Relaxed structures: ScGa2AlO6

Hydrostatic pressure was applied to ScGa2AlO6. The atoms and the lattice relaxed at each pressure.

ScGa2AlO6 (Cm), at 2.5 GPa, relaxed in PBE (VASP):
{"group": "Cm", "cell": {"a": 11.273, "b": 3.041, "c": 6.419, "beta": 106.07}, "sites": [["Al", "2a", 0.1567, 0.5, 0.325], ["Ga", "2a", 0.3452, 0, 0.6529], ["Ga", "2a", 0.3865, 0.5, 0.1796], ["O", "2a", 0.0129, 0.5, 0.7825], ["O", "2a", 0.1641, 0, 0.5266], ["O", "2a", 0.1844, 0, 0.1543], ["O", "2a", 0.2969, 0.5, 0.875], ["O", "2a", 0.3367, 0.5, 0.449], ["O", "2a", 0.4856, 0, 0.226], ["Sc", "2a", 0.131, 0, 0.829]]}

ScGa2AlO6 (Cm), at 5 GPa, relaxed in PBE (VASP):
{"group": "Cm", "cell": {"a": 11.177, "b": 3.022, "c": 6.397, "beta": 105.83}, "sites": [["Al", "2a", 0.1567, 0.5, 0.326], ["Ga", "2a", 0.345, 0, 0.6542], ["Ga", "2a", 0.3846, 0.5, 0.1786], ["O", "2a", 0.0129, 0.5, 0.786], ["O", "2a", 0.162, 0, 0.5248], ["O", "2a", 0.1884, 0, 0.1551], ["O", "2a", 0.2965, 0.5, 0.8721], ["O", "2a", 0.3377, 0.5, 0.4514], ["O", "2a", 0.4853, 0, 0.2227], ["Sc", "2a", 0.131, 0, 0.8291]]}

ScGa2AlO6 (Cm), at 10 GPa, relaxed in PBE (VASP):
{"group": "Cm", "cell": {"a": 11.007, "b": 2.991, "c": 6.362, "beta": 105.42}, "sites": [["Al", "2a", 0.1565, 0.5, 0.3277], ["Ga", "2a", 0.3447, 0, 0.6554], ["Ga", "2a", 0.3816, 0.5, 0.1766], ["O", "2a", 0.0128, 0.5, 0.7919], ["O", "2a", 0.1586, 0, 0.5221], ["O", "2a", 0.1946, 0, 0.1565], ["O", "2a", 0.2957, 0.5, 0.8678], ["O", "2a", 0.3393, 0.5, 0.4548], ["O", "2a", 0.4849, 0, 0.2177], ["Sc", "2a", 0.1313, 0, 0.8295]]}
